Relaxed structures: MnO2

One point defect at a time was put into MnO2: Mn vacancy; B interstitial. The perfect cell has 36 atoms. Its lattice was held, and the atoms relaxed.

MnO2 (P42nm), spin-polarized, relaxed in PBEsol (SIESTA):
{"group": "P4_2nm", "cell": {"a": 4.378, "c": 2.84}, "sites": [["Mn", "2a", 0, 0, 0.9948], ["O", "4c", 0.1953, 0.8047, 0.5026]]}

A neutral Mn vacancy in MnO2 (P42nm), 36-atom cell, spin-polarized, relaxed in r2SCAN (VASP):
35
Lattice="4.3915 4.3915 0 -4.3915 4.3915 0 0 4.3915 8.5897" pbc="T T T"
Mn 0 4.391 0.004
O 0.857 3.534 1.413
O -0.857 5.248 1.413
Mn -2.196 6.587 1.389
O 3.479 5.304 1.543
Mn 2.196 6.587 1.464
O 0.912 7.871 1.543
O -3.055 5.728 2.839
O -1.337 7.446 2.839
Mn 0 8.783 2.783
O -1.332 3.059 2.882
Mn 0 4.391 2.9
O 1.332 5.724 2.882
O 0.848 3.543 4.304
O -0.848 5.239 4.304
Mn -2.196 6.587 4.269
Mn 2.196 6.587 4.33
O 0.849 7.934 4.268
O -0.849 9.632 4.268
O 1.344 5.735 5.746
O -1.333 7.45 5.681
O 3.048 7.439 5.746
Mn 0 8.783 5.708
O 1.333 10.116 5.681
Mn 0 4.391 5.858
O -0.908 5.299 6.978
O -3.483 7.875 6.978
Mn -2.196 6.587 7.126
Mn 2.196 6.587 7.232
O 0.853 7.93 7.152
O -0.853 9.636 7.152
O 1.352 5.744 8.569
O -1.345 7.437 8.584
O 3.039 7.43 8.569
O 1.345 10.128 8.584

A neutral Mn vacancy in MnO2 (P42nm), 36-atom cell, spin-polarized, relaxed in PBE (GPAW) (doubtful):
35
Lattice="4.4513 4.4513 0 -4.4513 4.4513 0 0 4.4513 8.6492" pbc="T T T"
O -1.372 3.079 0
Mn 0 4.451 0.006
O 1.372 5.823 0
O 0.862 3.59 1.433
O -0.862 5.312 1.433
Mn -2.226 6.677 1.356
Mn 2.226 6.677 1.505
O 3.531 5.372 1.615
O 0.921 7.982 1.615
O -3.093 5.809 2.849
O -1.358 7.544 2.849
Mn 0 8.902 2.761
O -1.351 3.1 2.914
Mn 0 4.451 2.917
O 1.351 5.802 2.914
O 0.857 3.594 4.323
O -0.857 5.308 4.323
Mn -2.226 6.677 4.293
O 0.854 8.048 4.292
O -0.854 9.757 4.292
Mn 2.226 6.677 4.367
O -1.35 7.552 5.708
Mn 0 8.902 5.748
O 1.35 10.253 5.708
O 1.355 5.807 5.773
O 3.096 7.547 5.773
Mn 0 4.451 5.904
O -0.926 5.377 6.999
O -3.526 7.977 6.999
Mn -2.226 6.677 7.171
O 0.863 8.04 7.198
O -0.863 9.765 7.198
Mn 2.226 6.677 7.284
O 1.387 5.838 8.644
O 3.064 7.515 8.644

A neutral Mn vacancy in MnO2 (P42nm), 36-atom cell, spin-polarized, relaxed in PBEsol (SIESTA) (doubtful):
35
Lattice="4.3778 4.3778 0 -4.3778 4.3778 0 0 4.3778 8.5204" pbc="T T T"
O -1.343 3.034 0
Mn 0 4.378 0.006
O 1.344 5.721 0
Mn -2.189 6.567 1.336
O 0.849 3.529 1.414
O -0.849 5.226 1.414
Mn 2.189 6.567 1.477
O 3.47 5.286 1.576
O 0.908 7.848 1.576
Mn 0 8.756 2.717
O -3.044 5.712 2.806
O -1.334 7.421 2.806
O -1.325 3.053 2.868
Mn 0 4.378 2.875
O 1.325 5.703 2.868
Mn -2.189 6.567 4.234
O 0.841 7.914 4.223
O -0.841 9.597 4.223
O 0.847 3.531 4.263
O -0.847 5.224 4.263
Mn 2.189 6.567 4.297
O -1.323 7.432 5.623
O 1.323 10.079 5.623
O 1.331 5.709 5.683
O 3.047 7.424 5.683
Mn 0 8.756 5.662
Mn 0 4.378 5.808
O -0.915 5.292 6.923
O -3.463 7.841 6.923
Mn -2.189 6.567 7.066
O 0.851 7.905 7.088
O -0.851 9.606 7.088
Mn 2.189 6.567 7.179
O 1.354 5.732 8.514
O 3.024 7.401 8.514
